Trigonal NiAgCu4Al2 from first principles

The starting structure is that of Cu3Al (Fm-3m), with 1/6 of the Cu replaced by Ni and 1/6 of the Cu replaced by Ag in one ordered arrangement.

VASP relaxed the cell in PBEsol, with PBE PAW potentials (Al, Ni, Cu, Ag), a 500 eV cutoff, Gaussian smearing of 0.1 eV. A copy was also relaxed with the machine-learned potential PET-OMat-S.

Computing times, on virtual CPUs of a shared server
Method | k-points | One run
PBEsol (VASP) | 10×10×10 | 2.4 min on 2 CPUs
r2SCAN (VASP) | 10×10×10 | 3.1 min on 8 CPUs
PET-OMat-S | n/a | under 1 s on 1 CPU
One run is the wall time to compute the 8-atom cell from scratch, at fixed geometry with those k-points, plus any analysis of its bands, orbitals and charges, which differs between methods.

The density of states is a broadened average over interpolated bands, and can be 20% or more from the value at the Fermi level itself. The properties listed below are for a state with no moment on Ni. The k-mesh alone can make changes of about 3% in the density of states, so its trend here is hardly resolved.

The crystal is trigonal (R3m). Its primitive cell in extended XYZ format, in Å:
8
Lattice="2.0663 3.5789 0 2.0663 -3.5789 0 -2.0663 1.193 -6.7798" pbc="T T T"
Al 2.066 1.193 -6.728
Al 0 2.386 -3.416
Ni 0 0 -2.541
Cu 0 0 -5.002
Cu 0 2.386 -5.924
Cu 2.066 1.193 -4.241
Cu 2.066 1.193 -1.811
Ag 2.066 -1.193 -0.846

Formation energy (eV/atom): PBEsol gives −0.168, PET-OMat-S gives −0.152
Volume per atom (Å³): PBEsol gives 12.53, PET-OMat-S gives 12.97
Bulk modulus (GPa): PET-OMat-S gives 133
Density of states at E_F (states/eV per atom): PBEsol gives 0.31

It has no band gap in PBEsol, and the states at the Fermi level are mainly Ni d and Cu d.

At 0 K, PET-OMat-S finds it unstable, with imaginary vibration in a supercell of 32 atoms (down to 33i cm⁻¹).